Relaxed structures: GeS

Films of GeS with (11-20) faces were cut to different thicknesses. Each has the bulk's composition, and bare surfaces. The in-plane lattice was held at the bulk's, and all atoms relaxed.

The (11-20) surface of GeS (R3m), 3.8 Å film, relaxed in PBEsol (GPAW):
4
Lattice="5.3538 0.0013 0 -0.0776 3.8119 0 0 0 14.879" pbc="T T F"
Ge 2.574 1.829 6.51
S 0.141 1.823 6.846
S 2.779 3.73 8.033
Ge 5.212 3.736 8.368

The (11-20) surface of GeS (R3m), 7.5 Å film, relaxed in PBEsol (GPAW):
8
Lattice="5.3538 0.0013 0 -0.0776 3.8119 0 0 0 18.637" pbc="T T F"
Ge 2.54 1.832 6.506
S 0.135 1.817 6.652
S 2.756 3.733 8.076
Ge 5.276 3.736 8.206
Ge 2.638 1.83 10.431
S 0.117 1.826 10.561
S 2.773 3.724 11.985
Ge 5.178 3.739 12.131

The (11-20) surface of GeS (R3m), 15.0 Å film, relaxed in PBEsol (GPAW):
16
Lattice="5.3538 0.0013 0 -0.0776 3.8119 0 0 0 26.1529" pbc="T T F"
S 0.071 1.804 6.545
Ge 2.449 1.83 6.515
S 2.659 3.729 8.127
Ge 5.253 3.731 8.136
S 0.192 1.817 10.327
Ge 2.638 1.847 10.336
Ge -0.018 3.749 12.004
S 2.816 3.73 12.021
S 0.177 1.823 14.132
Ge 2.698 1.843 14.149
S 2.83 3.723 15.826
Ge 5.276 3.753 15.817
S 0.021 1.823 18.026
Ge 2.615 1.824 18.017
S 2.709 3.711 19.608
Ge 5.087 3.737 19.638
